Relaxed structures: Ca2HfPt4Ga3

One point defect at a time was put into Ca2HfPt4Ga3: Hf-on-Pt antisite (site 1 of 3); Hf-on-Pt antisite (site 2 of 3); Hf interstitial. The perfect cell has 30 atoms. Its lattice was held, and the atoms relaxed.

Ca2HfPt4Ga3 (P-4m2), relaxed in r2SCAN:
{"group": "P-4m2", "cell": {"a": 4.151, "c": 11.195}, "sites": [["Ca", "2g", 0, 0.5, 0.7359], ["Ga", "1b", 0.5, 0.5, 0], ["Ga", "2g", 0, 0.5, 0.3705], ["Hf", "1a", 0, 0, 0], ["Pt", "1c", 0.5, 0.5, 0.5], ["Pt", "1d", 0, 0, 0.5], ["Pt", "2g", 0, 0.5, 0.1475]]}

Ca2HfPt4Ga3 (P-4m2), relaxed in PBEsol:
{"group": "P-4m2", "cell": {"a": 4.112, "c": 11.208}, "sites": [["Ca", "2g", 0, 0.5, 0.7369], ["Ga", "1b", 0.5, 0.5, 0], ["Ga", "2g", 0, 0.5, 0.3694], ["Hf", "1a", 0, 0, 0], ["Pt", "1c", 0.5, 0.5, 0.5], ["Pt", "1d", 0, 0, 0.5], ["Pt", "2g", 0, 0.5, 0.1479]]}

A neutral Hf-on-Pt antisite (site 1 of 3) in Ca2HfPt4Ga3 (P-4m2), 30-atom cell, relaxed in r2SCAN:
{"group": "C222", "cell": {"a": 5.87, "b": 17.611, "c": 11.195}, "sites": [["Ca", "4k", 0.25, 0.25, 0.728], ["Ca", "8l", 0.2453, 0.4145, 0.2567], ["Ga", "2b", 0, 0.5, 0], ["Ga", "4g", 0, 0.1676, 0], ["Ga", "4k", 0.25, 0.25, 0.3786], ["Ga", "8l", 0.2299, 0.0848, 0.6418], ["Hf", "2a", 0, 0, 0], ["Hf", "2c", 0, 0.5, 0.5], ["Hf", "4g", 0, 0.3299, 0], ["Pt", "2d", 0, 0, 0.5], ["Pt", "4h", 0, 0.1635, 0.5], ["Pt", "4h", 0, 0.3414, 0.5], ["Pt", "4k", 0.25, 0.25, 0.1508], ["Pt", "8l", 0.2472, 0.0852, 0.8594]]}

A neutral Hf-on-Pt antisite (site 1 of 3) in Ca2HfPt4Ga3 (P-4m2), 30-atom cell, relaxed in PBEsol:
{"group": "C222", "cell": {"a": 5.815, "b": 17.444, "c": 11.208}, "sites": [["Ca", "4k", 0.25, 0.25, 0.7301], ["Ca", "8l", 0.2444, 0.415, 0.256], ["Ga", "2b", 0, 0.5, 0], ["Ga", "4g", 0, 0.1677, 0], ["Ga", "4k", 0.25, 0.25, 0.3763], ["Ga", "8l", 0.23, 0.0853, 0.6421], ["Hf", "2a", 0, 0, 0], ["Hf", "2c", 0, 0.5, 0.5], ["Hf", "4g", 0, 0.3303, 0], ["Pt", "2d", 0, 0, 0.5], ["Pt", "4h", 0, 0.1639, 0.5], ["Pt", "4h", 0, 0.3407, 0.5], ["Pt", "4k", 0.25, 0.25, 0.1508], ["Pt", "8l", 0.2474, 0.0851, 0.8586]]}

A neutral Hf-on-Pt antisite (site 2 of 3) in Ca2HfPt4Ga3 (P-4m2), 30-atom cell, relaxed in r2SCAN:
{"group": "C222", "cell": {"a": 5.87, "b": 17.611, "c": 11.195}, "sites": [["Ca", "4k", 0.25, 0.25, 0.7297], ["Ca", "8l", 0.2418, 0.0864, 0.2565], ["Ga", "2b", 0, 0.5, 0], ["Ga", "4g", 0, 0.166, 0], ["Ga", "4k", 0.25, 0.25, 0.3793], ["Ga", "8l", 0.2272, 0.415, 0.6422], ["Hf", "2a", 0, 0, 0], ["Hf", "2d", 0, 0, 0.5], ["Hf", "4g", 0, 0.3293, 0], ["Pt", "2c", 0, 0.5, 0.5], ["Pt", "4h", 0, 0.1584, 0.5], ["Pt", "4h", 0, 0.3364, 0.5], ["Pt", "4k", 0.25, 0.25, 0.152], ["Pt", "8l", 0.243, 0.4152, 0.8591]]}

A neutral Hf-on-Pt antisite (site 2 of 3) in Ca2HfPt4Ga3 (P-4m2), 30-atom cell, relaxed in PBEsol:
{"group": "C222", "cell": {"a": 5.815, "b": 17.444, "c": 11.208}, "sites": [["Ca", "4k", 0.25, 0.25, 0.732], ["Ca", "8l", 0.2419, 0.0858, 0.256], ["Ga", "2b", 0, 0.5, 0], ["Ga", "4g", 0, 0.1662, 0], ["Ga", "4k", 0.25, 0.25, 0.3768], ["Ga", "8l", 0.2278, 0.4144, 0.6425], ["Hf", "2a", 0, 0, 0], ["Hf", "2d", 0, 0, 0.5], ["Hf", "4g", 0, 0.3298, 0], ["Pt", "2c", 0, 0.5, 0.5], ["Pt", "4h", 0, 0.1591, 0.5], ["Pt", "4h", 0, 0.336, 0.5], ["Pt", "4k", 0.25, 0.25, 0.1518], ["Pt", "8l", 0.2437, 0.4154, 0.8584]]}

A neutral Hf interstitial in Ca2HfPt4Ga3 (P-4m2), 30-atom cell, relaxed in r2SCAN:
31
Lattice="4.1509 4.1509 0 -4.1509 8.3018 0 0 0 11.1947" pbc="T T T"
Hf -3.94 8.162 0.018
Ga -1.945 10.346 0.32
Pt 2.137 4.37 1.519
Ga 2.11 6.904 1.502
Pt -1.904 7.997 1.579
Pt -2.098 5.172 1.693
Ca 0.309 1.989 3.013
Ca -0.177 10.369 3.034
Ca 0.016 6.166 3.29
Ga -2.051 4.127 4.006
Ga 2.145 4.176 4.071
Ga -2.056 8.182 4.073
Pt 0.04 4.049 5.491
Pt 2.214 6.23 5.488
Pt 0.034 8.307 5.483
Pt -2.059 10.314 5.492
Pt -2.079 6.16 5.57
Pt -4.095 8.248 5.553
Ga 0.106 6.187 6.826
Ga -0.023 10.319 7.008
Ga 0.051 1.993 7.062
Ca 2.086 4.052 7.802
Ca -2.05 4.198 7.989
Ca -2.04 8.145 8.037
Pt 0.054 6.153 9.281
Pt 0.589 2.078 9.547
Pt -0.258 10.348 9.498
Hf 2.327 5.915 10.346
Ga -2.038 6.238 10.625
Hf 0.158 8.218 11.054
Hf -0.09 4.133 11.192

A neutral Hf interstitial in Ca2HfPt4Ga3 (P-4m2), 30-atom cell, relaxed in PBEsol:
31
Lattice="4.1117 4.1117 0 -4.1117 8.2233 0 0 0 11.2083" pbc="T T T"
Hf -3.916 8.104 0.035
Ga -1.916 10.241 0.367
Ga 2.072 6.805 1.464
Pt 2.113 4.319 1.552
Pt -1.874 7.897 1.572
Pt -2.066 5.107 1.681
Ca 0.29 1.985 3.022
Ca -0.171 10.266 3.028
Ca 0.022 6.109 3.305
Ga -2.033 4.094 3.996
Ga 2.131 4.136 4.075
Ga -2.042 8.103 4.052
Pt 0.037 4.014 5.504
Pt 2.195 6.179 5.501
Pt 0.028 8.237 5.488
Pt -2.041 10.214 5.496
Pt -2.068 6.107 5.577
Pt -4.051 8.171 5.566
Ga 0.099 6.137 6.839
Ga -0.032 10.221 7.043
Ga 0.054 1.977 7.1
Ca 2.066 4.023 7.789
Ca -2.034 4.159 8
Ca -2.029 8.065 8.059
Pt 0.041 6.089 9.282
Pt -0.29 10.263 9.522
Pt 0.65 2.086 9.568
Hf 2.327 5.848 10.306
Ga -2.038 6.18 10.629
Hf 0.16 8.13 11.051
Hf -0.075 4.095 11.207
